Crystal record: K2CaGeO4 (I-4)

K2CaGeO4 was derived from K2CdGeO4 (I-4) by replacing Cd by Ca.

How was it computed?
We optimised the atoms and lattice with plane-wave r2SCAN in our DFT code, keeping the symmetry. We then ran the hybrid HSE06 (VASP) on the result. For comparison we relaxed it with PBEsol (our DFT code).

Computing times, on virtual CPUs of a shared AMD EPYC server
Method | k-points | One run
r2SCAN (our DFT code) | 6×6×6 | 52 s on 1 CPU
PBEsol (our DFT code) | 6×6×6 | 33 s on 1 CPU
r2SCAN+D3(BJ) (our DFT code) | 6×6×6 | 26 s on 1 CPU
HSE06 (VASP) | 3×3×3 | not given
DD-r2SCANH (our DFT code) | 3×3×3 | 55 s on 1 CPU
HSE06+BSE (VASP) | 5×5×5 | not given
One run is the wall time to compute the 8-atom cell from scratch, at fixed geometry with those k-points, plus any analysis of its bands, orbitals and charges, which differs between methods. One run of DD-r2SCANH (our DFT code) leaves out the run for its permittivity. The time of a method with +BSE in its name includes its semilocal bands and screening, but not the run whose gap it borrows.

What does the calculation predict?
Property | r2SCAN | HSE06 | PBEsol
Band gap (eV) | 4.08 | 5.12 | 3.42
Formation energy (eV/atom) | −2.228 | n/a | −2.100
Volume per atom (Å³) | 17.42 | n/a | 17.41
Mean static permittivity | 12.2 | n/a | 11.6
Bulk modulus (GPa) | n/a | n/a | 44
Harmonic-mean electron mass (m_e) | 0.446 | n/a | 0.439

In r2SCAN the gap is direct; the valence edge is mainly O p; the conduction edge is mainly K s and O s. The hybrid DD-r2SCANH in our DFT code disagrees on the band gap, giving 7.22 eV. Excitons were added by the Bethe-Salpeter equation (HSE06+BSE, in VASP), on r2SCAN bands moved rigidly to the gap of HSE06. In tests, such excitons' binding energies lay 10 to 90% above those of published calculations. The ions are held still. In a polar crystal their screening weakens the real binding, at times severalfold if it is well under 1 eV. The equation's k-mesh and limited bands can put its refractive index 5% off, or 10% near the absorption edge. HSE06's gap is often 1 to 3 eV too narrow in a wide-gap crystal, and about 1 eV in a thin film, which puts the excitons too low by as much, and an index up to 15% too high. In HSE06+BSE, the lowest direct exciton's binding energy is 1.01 eV and the mean refractive index at 589 nm is 1.77. The binding energy counts from the smallest direct gap, and that exciton is dark or weak. The cohesive energies that follow leave out zero-point motion and spin-orbit coupling. Auxiliary-field quantum Monte Carlo (AFQMC, in our DFT code with VASP) gives a cohesive energy of 4.58 ± 0.08 eV/atom at the r2SCAN geometry, while PBEsol gives 4.81, r2SCAN gives 4.59, Hartree-Fock gives 2.84 and the RPA on Hartree-Fock's orbitals gives 4.23.

What is known of its stability?
At 0 K, r2SCAN finds no imaginary vibration at the zone centre, though the machine-learned potential SevenNet-l3i5 finds it unstable, with imaginary vibration in a supercell of 64 atoms (down to 30i cm⁻¹).

Where are the atoms?
The crystal is tetragonal (I-4). Its primitive cell in POSCAR format:
K2CaGeO4
1.0
-2.9555 2.9555 3.9882
2.9555 -2.9555 3.9882
2.9555 2.9555 -3.9882
O K Ge Ca
4 2 1 1
Direct
0.6637 0.2219 0.1478
0.4841 0.3363 0.5582
0.074 0.5159 0.8522
0.7781 0.926 0.4418
0 0 0
0.25 0.75 0.5
0.75 0.25 0.5
0.5 0.5 0

K has 4 O at 2.63 to 2.88 Å; Ca has 4 O at 2.21 Å; Ge has 4 O at 1.77 Å.